Tetragonal Mg5CdPt4Au2 from first principles

Mg5CdPt4Au2 was built from Mg3Pt2Au (P4/mmm) by replacing 16.7% of the Mg by Cd in an ordered pattern.

We optimised the atoms and lattice with plane-wave r2SCAN in our DFT code, keeping the symmetry. For comparison we relaxed it with PBEsol (our DFT code), the machine-learned potential PET-OMat-S and MS0 (VASP).

Computing times, on virtual CPUs of a shared AMD EPYC server
Method | k-points | One run
r2SCAN (our DFT code) | 7×7×7 | 86 s on 1 CPU
PBEsol (our DFT code) | 7×7×7 | 48 s on 1 CPU
r2SCAN+SOC (our DFT code) | 7×7×7 | 93 s on 2 CPUs
MS0 (VASP) | 7×7×7 | not given
PET-OMat-S | n/a | under 1 s on 1 CPU
One run is the wall time to compute the 12-atom cell from scratch, at fixed geometry with those k-points, plus any analysis of its bands, orbitals and charges, which differs between methods.

MS0 is the first meta-GGA “made simple”. The density of states is a broadened average over interpolated bands, and can be 20% or more from the value at the Fermi level itself.

The crystal is tetragonal (I4/mmm). Its primitive cell in POSCAR format:
Mg5CdPt4Au2
1.0
0 4.2924 0
0 0 -4.2924
-10.6791 -2.1462 2.1462
Cd Mg Pt Au
1 5 4 2
Direct
0 0 0
0.5 0.5 0
0.1625 0.1625 0.325
0.6624 0.6624 0.3249
0.3376 0.3376 0.6751
0.8375 0.8375 0.675
0.0851 0.5851 0.1701
0.5851 0.0851 0.1701
0.4149 0.9149 0.8299
0.9149 0.4149 0.8299
0.25 0.75 0.5
0.75 0.25 0.5

At 0 K, r2SCAN finds no imaginary vibration at the zone centre. Its r2SCAN energy of mixing from Mg3Pt2Au and Cd3Pt2Au in the P4/mmm structure is +6 meV/atom.

Property | Method and value
Formation energy (eV/atom) | r2SCAN gives −0.718, PBEsol gives −0.660, PET-OMat-S gives −0.684, MS0 gives −0.723
Volume per atom (Å³) | r2SCAN gives 16.40, PBEsol gives 16.20, PET-OMat-S gives 16.84, MS0 gives 16.04
Bulk modulus (GPa) | PBEsol gives 123, PET-OMat-S gives 110
Density of states within 0.4 eV of E_F (states/eV per atom) | r2SCAN gives 0.24, PBEsol gives 0.25, MS0 gives 0.24

It has no band gap in r2SCAN.